Relaxed structures: Ge2BiSbTe5

In Ge2BiSbTe5, every Te atom was replaced by S or Se. Each began in the structure of Ge2BiSbTe5, and the atoms and the lattice relaxed within its symmetry.

Ge2BiSbTe5 (R3m), relaxed in rev-vdW-DF2 (VASP):
{"group": "R3m", "cell": {"a": 4.26, "c": 53.741}, "sites": [["Bi", "3a", 0, 0, 0.3088], ["Ge", "3a", 0, 0, 0.0924], ["Ge", "3a", 0, 0, 0.4927], ["Sb", "3a", 0, 0, 0.8983], ["Te", "3a", 0, 0, 0.009], ["Te", "3a", 0, 0, 0.1987], ["Te", "3a", 0, 0, 0.3993], ["Te", "3a", 0, 0, 0.6015], ["Te", "3a", 0, 0, 0.7994]]}

Ge2BiSbS5 (R3m), relaxed in rev-vdW-DF2 (VASP):
{"group": "R3m", "cell": {"a": 3.868, "c": 48.864}, "sites": [["Bi", "3a", 0, 0, 0.3099], ["Ge", "3a", 0, 0, 0.0892], ["Ge", "3a", 0, 0, 0.4917], ["S", "3a", 0, 0, 0.0077], ["S", "3a", 0, 0, 0.2015], ["S", "3a", 0, 0, 0.3983], ["S", "3a", 0, 0, 0.6021], ["S", "3a", 0, 0, 0.8002], ["Sb", "3a", 0, 0, 0.8993]]}

Ge2BiSbSe5 (R3m), relaxed in rev-vdW-DF2 (VASP):
{"group": "R3m", "cell": {"a": 4.015, "c": 50.807}, "sites": [["Bi", "3a", 0, 0, 0.3095], ["Ge", "3a", 0, 0, 0.0904], ["Ge", "3a", 0, 0, 0.4922], ["Sb", "3a", 0, 0, 0.8991], ["Se", "3a", 0, 0, 0.0084], ["Se", "3a", 0, 0, 0.2004], ["Se", "3a", 0, 0, 0.3983], ["Se", "3a", 0, 0, 0.602], ["Se", "3a", 0, 0, 0.7998]]}
